Relaxed structures: WTi2C2Si

In WTi2C2Si, one Si atom in 8 was replaced by Sn or Sb. All runs used one cell of 48 atoms, in which the atoms and the lattice relaxed.

WTi2C2Si (P63/mmc), relaxed in HSEsol:
{"group": "P6_3/mmc", "cell": {"a": 3.045, "c": 17.332}, "sites": [["C", "4f", "1/3", "2/3", 0.5732], ["Si", "2b", 0, 0, 0.25], ["Ti", "4f", "1/3", "2/3", 0.1363], ["W", "2a", 0, 0, 0]]}

Sn substituting for Si in WTi2C2Si (P63/mmc), 1 in 8, relaxed in r2SCAN:
{"group": "P-6m2", "cell": {"a": 6.173, "c": 17.655}, "sites": [["C", "2h", "1/3", "2/3", 0.3166], ["C", "2i", "2/3", "1/3", 0.1734], ["C", "6n", 0.1662, 0.3323, 0.176], ["C", "6n", 0.3361, 0.168, 0.3207], ["Si", "1a", 0, 0, 0], ["Si", "3j", 0.0072, 0.5036, 0], ["Si", "3k", 0.0222, 0.5111, 0.5], ["Sn", "1b", 0, 0, 0.5], ["Ti", "2h", "1/3", "2/3", 0.1141], ["Ti", "2i", "2/3", "1/3", 0.3876], ["Ti", "6n", 0.1697, 0.3393, 0.38], ["Ti", "6n", 0.3326, 0.1663, 0.1115], ["W", "2g", 0, 0, 0.2473], ["W", "6n", 0.5046, 0.0091, 0.2475]]}

Sn substituting for Si in WTi2C2Si (P63/mmc), 1 in 8, relaxed in PBEsol:
{"group": "P-6m2", "cell": {"a": 6.123, "c": 17.614}, "sites": [["C", "2h", "1/3", "2/3", 0.3173], ["C", "2i", "2/3", "1/3", 0.1746], ["C", "6n", 0.1665, 0.3329, 0.1759], ["C", "6n", 0.3355, 0.1678, 0.3203], ["Si", "1a", 0, 0, 0], ["Si", "3j", 0.0019, 0.501, 0], ["Si", "3k", 0.0169, 0.5085, 0.5], ["Sn", "1b", 0, 0, 0.5], ["Ti", "2h", "1/3", "2/3", 0.1131], ["Ti", "2i", "2/3", "1/3", 0.3865], ["Ti", "6n", 0.1696, 0.3392, 0.3804], ["Ti", "6n", 0.3329, 0.1664, 0.1122], ["W", "2g", 0, 0, 0.2475], ["W", "6n", 0.5023, 0.0047, 0.2475]]}

Sn substituting for Si in WTi2C2Si (P63/mmc), 1 in 8, relaxed in HSE06:
{"group": "P-6m2", "cell": {"a": 6.144, "c": 17.558}, "sites": [["C", "2h", "1/3", "2/3", 0.3168], ["C", "2i", "2/3", "1/3", 0.1726], ["C", "6n", 0.1662, 0.3323, 0.1757], ["C", "6n", 0.336, 0.168, 0.3211], ["Si", "1a", 0, 0, 0], ["Si", "3j", 0.0073, 0.5037, 0], ["Si", "3k", 0.0189, 0.5094, 0.5], ["Sn", "1b", 0, 0, 0.5], ["Ti", "2h", "1/3", "2/3", 0.1144], ["Ti", "2i", "2/3", "1/3", 0.3871], ["Ti", "6n", 0.1695, 0.3391, 0.3799], ["Ti", "6n", 0.3326, 0.1663, 0.1116], ["W", "2g", 0, 0, 0.2476], ["W", "6n", 0.5053, 0.0105, 0.2474]]}

Sn substituting for Si in WTi2C2Si (P63/mmc), 1 in 8, relaxed in HSEsol:
{"group": "P-6m2", "cell": {"a": 6.105, "c": 17.472}, "sites": [["C", "2h", "1/3", "2/3", 0.3173], ["C", "2i", "2/3", "1/3", 0.1731], ["C", "6n", 0.1663, 0.3327, 0.1756], ["C", "6n", 0.3358, 0.1679, 0.3212], ["Si", "1a", 0, 0, 0], ["Si", "3j", 0.0054, 0.5027, 0], ["Si", "3k", 0.0174, 0.5087, 0.5], ["Sn", "1b", 0, 0, 0.5], ["Ti", "2h", "1/3", "2/3", 0.1139], ["Ti", "2i", "2/3", "1/3", 0.3869], ["Ti", "6n", 0.1695, 0.339, 0.3803], ["Ti", "6n", 0.3326, 0.1663, 0.1118], ["W", "2g", 0, 0, 0.2477], ["W", "6n", 0.5043, 0.0085, 0.2475]]}

Sb substituting for Si in WTi2C2Si (P63/mmc), 1 in 8, relaxed in r2SCAN:
{"group": "P-6m2", "cell": {"a": 6.185, "c": 17.575}, "sites": [["C", "2h", "1/3", "2/3", 0.317], ["C", "2i", "2/3", "1/3", 0.1723], ["C", "6n", 0.1656, 0.3313, 0.1768], ["C", "6n", 0.3359, 0.1679, 0.3217], ["Sb", "1b", 0, 0, 0.5], ["Si", "1a", 0, 0, 0], ["Si", "3j", 0.0151, 0.5075, 0], ["Si", "3k", 0.0209, 0.5104, 0.5], ["Ti", "2h", "1/3", "2/3", 0.1161], ["Ti", "2i", "2/3", "1/3", 0.3887], ["Ti", "6n", 0.1693, 0.3386, 0.3812], ["Ti", "6n", 0.3325, 0.1662, 0.1111], ["W", "2g", 0, 0, 0.2477], ["W", "6n", 0.5071, 0.0141, 0.2481]]}

Sb substituting for Si in WTi2C2Si (P63/mmc), 1 in 8, relaxed in PBEsol:
{"group": "P-6m2", "cell": {"a": 6.134, "c": 17.54}, "sites": [["C", "2h", "1/3", "2/3", 0.3181], ["C", "2i", "2/3", "1/3", 0.1745], ["C", "6n", 0.1663, 0.3327, 0.1763], ["C", "6n", 0.3351, 0.1676, 0.321], ["Sb", "1b", 0, 0, 0.5], ["Si", "1a", 0, 0, 0], ["Si", "3j", 0.0043, 0.5022, 0], ["Si", "3k", 0.0129, 0.5064, 0.5], ["Ti", "2h", "1/3", "2/3", 0.1139], ["Ti", "2i", "2/3", "1/3", 0.3868], ["Ti", "6n", 0.1692, 0.3384, 0.3815], ["Ti", "6n", 0.3329, 0.1664, 0.1123], ["W", "2g", 0, 0, 0.2479], ["W", "6n", 0.5029, 0.0058, 0.248]]}

Sb substituting for Si in WTi2C2Si (P63/mmc), 1 in 8, relaxed in HSE06:
{"group": "P-6m2", "cell": {"a": 6.157, "c": 17.476}, "sites": [["C", "2h", "1/3", "2/3", 0.317], ["C", "2i", "2/3", "1/3", 0.1709], ["C", "6n", 0.1656, 0.3311, 0.1766], ["C", "6n", 0.3358, 0.1679, 0.3224], ["Sb", "1b", 0, 0, 0.5], ["Si", "1a", 0, 0, 0], ["Si", "3j", 0.0149, 0.5075, 0], ["Si", "3k", 0.0195, 0.5098, 0.5], ["Ti", "2h", "1/3", "2/3", 0.1167], ["Ti", "2i", "2/3", "1/3", 0.3886], ["Ti", "6n", 0.1692, 0.3384, 0.3811], ["Ti", "6n", 0.3323, 0.1662, 0.1112], ["W", "2g", 0, 0, 0.2482], ["W", "6n", 0.5088, 0.0175, 0.2481]]}

Sb substituting for Si in WTi2C2Si (P63/mmc), 1 in 8, relaxed in HSEsol:
{"group": "P-6m2", "cell": {"a": 6.118, "c": 17.387}, "sites": [["C", "2h", "1/3", "2/3", 0.3176], ["C", "2i", "2/3", "1/3", 0.172], ["C", "6n", 0.1659, 0.3317, 0.1764], ["C", "6n", 0.3356, 0.1678, 0.3223], ["Sb", "1b", 0, 0, 0.5], ["Si", "1a", 0, 0, 0], ["Si", "3j", 0.0111, 0.5056, 0], ["Si", "3k", 0.0161, 0.508, 0.5], ["Ti", "2h", "1/3", "2/3", 0.1156], ["Ti", "2i", "2/3", "1/3", 0.3882], ["Ti", "6n", 0.1691, 0.3382, 0.3816], ["Ti", "6n", 0.3325, 0.1662, 0.1115], ["W", "2g", 0, 0, 0.2483], ["W", "6n", 0.507, 0.014, 0.2481]]}
